Relaxed structures: Fe2Si

Biaxial strain was applied to Fe2Si in the (0001) plane. Positive strain is tensile. The atoms and the rest of the lattice relaxed, so that the only stress is the imposed one.

Fe2Si (P-3m1), spin-polarized, relaxed in LDA (our DFT code):
{"group": "P-3m1", "cell": {"a": 3.847, "c": 4.73}, "sites": [["Fe", "1a", 0, 0, 0], ["Fe", "1b", 0, 0, 0.5], ["Fe", "2d", "1/3", "2/3", 0.1774], ["Si", "2d", "1/3", "2/3", 0.6804]]}

Fe2Si (P-3m1), -1% biaxial strain in the (0001) plane, spin-polarized, relaxed in PBEsol (VASP):
{"group": "P-3m1", "cell": {"a": 3.846, "c": 4.809}, "sites": [["Fe", "1a", 0, 0, 0], ["Fe", "1b", 0, 0, 0.5], ["Fe", "2d", "1/3", "2/3", 0.1767], ["Si", "2d", "1/3", "2/3", 0.6791]]}

Fe2Si (P-3m1), -1% biaxial strain in the (0001) plane, spin-polarized, relaxed in LDA (our DFT code):
{"group": "P-3m1", "cell": {"a": 3.809, "c": 4.762}, "sites": [["Fe", "1a", 0, 0, 0], ["Fe", "1b", 0, 0, 0.5], ["Fe", "2d", "1/3", "2/3", 0.1771], ["Si", "2d", "1/3", "2/3", 0.6799]]}

Fe2Si (P-3m1), -0.5% biaxial strain in the (0001) plane, spin-polarized, relaxed in PBEsol (VASP):
{"group": "P-3m1", "cell": {"a": 3.865, "c": 4.793}, "sites": [["Fe", "1a", 0, 0, 0], ["Fe", "1b", 0, 0, 0.5], ["Fe", "2d", "1/3", "2/3", 0.1769], ["Si", "2d", "1/3", "2/3", 0.6794]]}

Fe2Si (P-3m1), -0.5% biaxial strain in the (0001) plane, spin-polarized, relaxed in LDA (our DFT code):
{"group": "P-3m1", "cell": {"a": 3.828, "c": 4.746}, "sites": [["Fe", "1a", 0, 0, 0], ["Fe", "1b", 0, 0, 0.5], ["Fe", "2d", "1/3", "2/3", 0.1773], ["Si", "2d", "1/3", "2/3", 0.6802]]}

Fe2Si (P-3m1), +0.5% biaxial strain in the (0001) plane, spin-polarized, relaxed in PBEsol (VASP):
{"group": "P-3m1", "cell": {"a": 3.904, "c": 4.763}, "sites": [["Fe", "1a", 0, 0, 0], ["Fe", "1b", 0, 0, 0.5], ["Fe", "2d", "1/3", "2/3", 0.1772], ["Si", "2d", "1/3", "2/3", 0.6799]]}

Fe2Si (P-3m1), +0.5% biaxial strain in the (0001) plane, spin-polarized, relaxed in LDA (our DFT code):
{"group": "P-3m1", "cell": {"a": 3.867, "c": 4.715}, "sites": [["Fe", "1a", 0, 0, 0], ["Fe", "1b", 0, 0, 0.5], ["Fe", "2d", "1/3", "2/3", 0.1776], ["Si", "2d", "1/3", "2/3", 0.6807]]}

Fe2Si (P-3m1), +1% biaxial strain in the (0001) plane, spin-polarized, relaxed in PBEsol (VASP):
{"group": "P-3m1", "cell": {"a": 3.923, "c": 4.749}, "sites": [["Fe", "1a", 0, 0, 0], ["Fe", "1b", 0, 0, 0.5], ["Fe", "2d", "1/3", "2/3", 0.1774], ["Si", "2d", "1/3", "2/3", 0.6802]]}

Fe2Si (P-3m1), +1% biaxial strain in the (0001) plane, spin-polarized, relaxed in LDA (our DFT code):
{"group": "P-3m1", "cell": {"a": 3.886, "c": 4.701}, "sites": [["Fe", "1a", 0, 0, 0], ["Fe", "1b", 0, 0, 0.5], ["Fe", "2d", "1/3", "2/3", 0.1777], ["Si", "2d", "1/3", "2/3", 0.681]]}

Fe2Si (P-3m1), +1% biaxial strain in the (0001) plane, other dimensions held, spin-polarized, relaxed in PBEsol (VASP):
{"group": "P-3m1", "cell": {"a": 3.923, "c": 4.778}, "sites": [["Fe", "1a", 0, 0, 0], ["Fe", "1b", 0, 0, 0.5], ["Fe", "2d", "1/3", "2/3", 0.1774], ["Si", "2d", "1/3", "2/3", 0.6804]]}

Fe2Si (P-3m1), +1% biaxial strain in the (0001) plane, other dimensions held, spin-polarized, relaxed in LDA (our DFT code):
{"group": "P-3m1", "cell": {"a": 3.886, "c": 4.73}, "sites": [["Fe", "1a", 0, 0, 0], ["Fe", "1b", 0, 0, 0.5], ["Fe", "2d", "1/3", "2/3", 0.1778], ["Si", "2d", "1/3", "2/3", 0.6812]]}
